Ti2OSSe (P-6m2)

Ti2OSSe was derived from Fe2OSSe (P-6m2; itself made from Sc2O2S by substitution) by replacing Fe by Ga, then replacing Ga by Ti.

We optimised the atoms and lattice with plane-wave rev-vdW-DF2 in VASP, keeping the symmetry.

Computing times, on virtual CPUs of a shared server
Method | k-points | One run
rev-vdW-DF2 (VASP) | 11×11×2 | 2.7 min on 6 CPUs
One run is the wall time to compute the 10-atom cell from scratch, at fixed geometry with those k-points, plus any analysis of its bands, orbitals and charges, which differs between methods.

The density of states is a broadened average over interpolated bands, and can be 20% or more from the value at the Fermi level itself. The formation energy's elemental references include the S8 molecule.

Property | rev-vdW-DF2
Formation energy (eV/atom) | −1.894
Volume per atom (Å³) | 15.05
Density of states at E_F (states/eV per atom) | 0.70

It has no band gap in rev-vdW-DF2, and the states at the Fermi level are mainly Ti d.

The crystal is hexagonal (P-6m2). Its primitive cell in extended XYZ format, in Å:
10
Lattice="3.3629 0 0 -1.6815 2.9124 0 0 0 15.3617" pbc="T T T"
O 1.681 0.971 5.583
O 1.681 0.971 9.779
S 0 0 0
S 0 0 7.681
Ti 0 1.942 5.878
Ti 1.681 0.971 13.784
Ti 1.681 0.971 1.578
Ti 0 1.942 9.484
Se 0 1.942 12.176
Se 0 1.942 3.186